Relaxed structures: SrMgAg2In2

In SrMgAg2In2, every Ag atom was replaced by Zn or Hg. Each began in the structure of SrMgAg2In2, and the atoms and the lattice relaxed within its symmetry.

SrMgAg2In2 (P-3m1), relaxed in WC (GPAW):
{"group": "P-3m1", "cell": {"a": 4.718, "c": 7.491}, "sites": [["Ag", "2d", "1/3", "2/3", 0.3245], ["In", "2d", "1/3", "2/3", 0.7153], ["Mg", "1b", 0, 0, 0.5], ["Sr", "1a", 0, 0, 0]]}

SrMgAg2In2 (P-3m1), relaxed in MS1 (VASP):
{"group": "P-3m1", "cell": {"a": 4.746, "c": 7.633}, "sites": [["Ag", "2d", "1/3", "2/3", 0.3243], ["In", "2d", "1/3", "2/3", 0.7071], ["Mg", "1b", 0, 0, 0.5], ["Sr", "1a", 0, 0, 0]]}

SrMgZn2In2 (P-3m1), relaxed in PBEsol (our DFT code):
{"group": "P-3m1", "cell": {"a": 4.623, "c": 7.465}, "sites": [["In", "2d", "1/3", "2/3", 0.7122], ["Mg", "1b", 0, 0, 0.5], ["Sr", "1a", 0, 0, 0], ["Zn", "2d", "1/3", "2/3", 0.2939]]}

SrMgZn2In2 (P-3m1), relaxed in WC (GPAW):
{"group": "P-3m1", "cell": {"a": 4.614, "c": 7.491}, "sites": [["In", "2d", "1/3", "2/3", 0.7123], ["Mg", "1b", 0, 0, 0.5], ["Sr", "1a", 0, 0, 0], ["Zn", "2d", "1/3", "2/3", 0.295]]}

SrMgZn2In2 (P-3m1), relaxed in r2SCAN+SOC (our DFT code):
{"group": "P-3m1", "cell": {"a": 4.625, "c": 7.667}, "sites": [["In", "2d", "1/3", "2/3", 0.7108], ["Mg", "1b", 0, 0, 0.5], ["Sr", "1a", 0, 0, 0], ["Zn", "2d", "1/3", "2/3", 0.2988]]}

SrMgZn2In2 (P-3m1), relaxed in MS1 (VASP):
{"group": "P-3m1", "cell": {"a": 4.641, "c": 7.625}, "sites": [["In", "2d", "1/3", "2/3", 0.7057], ["Mg", "1b", 0, 0, 0.5], ["Sr", "1a", 0, 0, 0], ["Zn", "2d", "1/3", "2/3", 0.2969]]}

SrMgZn2In2 (P-3m1), relaxed in HSE06 (our DFT code):
{"group": "P-3m1", "cell": {"a": 4.673, "c": 7.7}, "sites": [["In", "2d", "1/3", "2/3", 0.7125], ["Mg", "1b", 0, 0, 0.5], ["Sr", "1a", 0, 0, 0], ["Zn", "2d", "1/3", "2/3", 0.2932]]}

SrMgHg2In2 (P-3m1), relaxed in PBEsol (our DFT code):
{"group": "P-3m1", "cell": {"a": 4.868, "c": 7.426}, "sites": [["Hg", "2d", "1/3", "2/3", 0.2773], ["In", "2d", "1/3", "2/3", 0.7134], ["Mg", "1b", 0, 0, 0.5], ["Sr", "1a", 0, 0, 0]]}

SrMgHg2In2 (P-3m1), relaxed in WC (GPAW):
{"group": "P-3m1", "cell": {"a": 4.877, "c": 7.429}, "sites": [["Hg", "2d", "1/3", "2/3", 0.2795], ["In", "2d", "1/3", "2/3", 0.7159], ["Mg", "1b", 0, 0, 0.5], ["Sr", "1a", 0, 0, 0]]}

SrMgHg2In2 (P-3m1), relaxed in r2SCAN+SOC (our DFT code):
{"group": "P-3m1", "cell": {"a": 4.849, "c": 7.626}, "sites": [["Hg", "2d", "1/3", "2/3", 0.2803], ["In", "2d", "1/3", "2/3", 0.7109], ["Mg", "1b", 0, 0, 0.5], ["Sr", "1a", 0, 0, 0]]}

SrMgHg2In2 (P-3m1), relaxed in MS1 (VASP):
{"group": "P-3m1", "cell": {"a": 4.864, "c": 7.635}, "sites": [["Hg", "2d", "1/3", "2/3", 0.2844], ["In", "2d", "1/3", "2/3", 0.7087], ["Mg", "1b", 0, 0, 0.5], ["Sr", "1a", 0, 0, 0]]}

SrMgHg2In2 (P-3m1), relaxed in HSE06 (our DFT code):
{"group": "P-3m1", "cell": {"a": 4.944, "c": 7.581}, "sites": [["Hg", "2d", "1/3", "2/3", 0.2764], ["In", "2d", "1/3", "2/3", 0.7066], ["Mg", "1b", 0, 0, 0.5], ["Sr", "1a", 0, 0, 0]]}

SrMgHg2In2 (P-3m1), held on the lattice of SrMgAg2In2, relaxed in r2SCAN (our DFT code):
{"group": "P-3m1", "cell": {"a": 4.758, "c": 7.615}, "sites": [["Hg", "2d", "1/3", "2/3", 0.2807], ["In", "2d", "1/3", "2/3", 0.7144], ["Mg", "1b", 0, 0, 0.5], ["Sr", "1a", 0, 0, 0]]}

SrMgHg2In2 (P-3m1), held on the lattice of SrMgAg2In2, relaxed in PBEsol (our DFT code):
{"group": "P-3m1", "cell": {"a": 4.724, "c": 7.47}, "sites": [["Hg", "2d", "1/3", "2/3", 0.2848], ["In", "2d", "1/3", "2/3", 0.7222], ["Mg", "1b", 0, 0, 0.5], ["Sr", "1a", 0, 0, 0]]}

SrMgHg2In2 (P-3m1), held on the lattice of SrMgAg2In2, relaxed in WC (GPAW):
{"group": "P-3m1", "cell": {"a": 4.718, "c": 7.491}, "sites": [["Hg", "2d", "1/3", "2/3", 0.293], ["In", "2d", "1/3", "2/3", 0.7288], ["Mg", "1b", 0, 0, 0.5], ["Sr", "1a", 0, 0, 0]]}

SrMgHg2In2 (P-3m1), held on the lattice of SrMgAg2In2, relaxed in r2SCAN+SOC (our DFT code):
{"group": "P-3m1", "cell": {"a": 4.757, "c": 7.611}, "sites": [["Hg", "2d", "1/3", "2/3", 0.2825], ["In", "2d", "1/3", "2/3", 0.7145], ["Mg", "1b", 0, 0, 0.5], ["Sr", "1a", 0, 0, 0]]}

SrMgHg2In2 (P-3m1), held on the lattice of SrMgAg2In2, relaxed in MS1 (VASP):
{"group": "P-3m1", "cell": {"a": 4.746, "c": 7.634}, "sites": [["Hg", "2d", "1/3", "2/3", 0.2849], ["In", "2d", "1/3", "2/3", 0.7123], ["Mg", "1b", 0, 0, 0.5], ["Sr", "1a", 0, 0, 0]]}

SrMgHg2In2 (P-3m1), held on the lattice of SrMgAg2In2, relaxed in HSE06 (our DFT code):
{"group": "P-3m1", "cell": {"a": 4.79, "c": 7.625}, "sites": [["Hg", "2d", "1/3", "2/3", 0.2796], ["In", "2d", "1/3", "2/3", 0.7165], ["Mg", "1b", 0, 0, 0.5], ["Sr", "1a", 0, 0, 0]]}
